Relaxed structures: Fe5Co2Ni

One point defect at a time was put into Fe5Co2Ni: Co-on-Fe antisite (next to 8 Fe); Co vacancy; Fe-on-Ni antisite. The perfect cell has 32 atoms. Its lattice was held, and the atoms relaxed.

A neutral Co-on-Fe antisite (next to 8 Fe) in Fe5Co2Ni (I4/mmm), 32-atom cell, spin-polarized, relaxed in PBEsol:
{"group": "I4/mmm", "cell": {"a": 7.938, "c": 11.211}, "sites": [["Co", "2a", 0, 0, 0], ["Co", "8f", 0.25, 0.25, 0.25], ["Co", "8h", 0.2497, 0.2497, 0], ["Fe", "2b", 0, 0, 0.5], ["Fe", "4d", 0, 0.5, 0.25], ["Fe", "16n", 0, 0.2498, 0.125], ["Fe", "16n", 0, 0.2501, 0.375], ["Ni", "4c", 0, 0.5, 0], ["Ni", "4e", 0, 0, 0.2501]]}

A neutral Co vacancy in Fe5Co2Ni (I4/mmm), 32-atom cell, spin-polarized, relaxed in PBEsol:
{"group": "Fmmm", "cell": {"a": 11.211, "b": 11.226, "c": 11.226}, "sites": [["Co", "4a", 0, 0, 0], ["Co", "8c", 0, 0.25, 0.25], ["Co", "8f", 0.25, 0.25, 0.25], ["Co", "8g", 0.2478, 0, 0], ["Fe", "8d", 0.25, 0, 0.25], ["Fe", "8h", 0, 0.2481, 0], ["Fe", "32p", 0.1205, 0.1202, 0.3791], ["Fe", "32p", 0.1261, 0.1262, 0.1257], ["Ni", "8e", 0.25, 0.25, 0], ["Ni", "8i", 0, 0, 0.244]]}

A neutral Fe-on-Ni antisite in Fe5Co2Ni (I4/mmm), 32-atom cell, spin-polarized, relaxed in PBEsol:
{"group": "I4/mmm", "cell": {"a": 7.938, "c": 11.211}, "sites": [["Co", "8f", 0.25, 0.25, 0.25], ["Co", "8h", 0.2484, 0.2484, 0.5], ["Fe", "2a", 0, 0, 0], ["Fe", "4c", 0, 0.5, 0], ["Fe", "4e", 0, 0, 0.251], ["Fe", "16n", 0, 0.2488, 0.1244], ["Fe", "16n", 0, 0.2506, 0.3746], ["Ni", "2b", 0, 0, 0.5], ["Ni", "4d", 0, 0.5, 0.25]]}
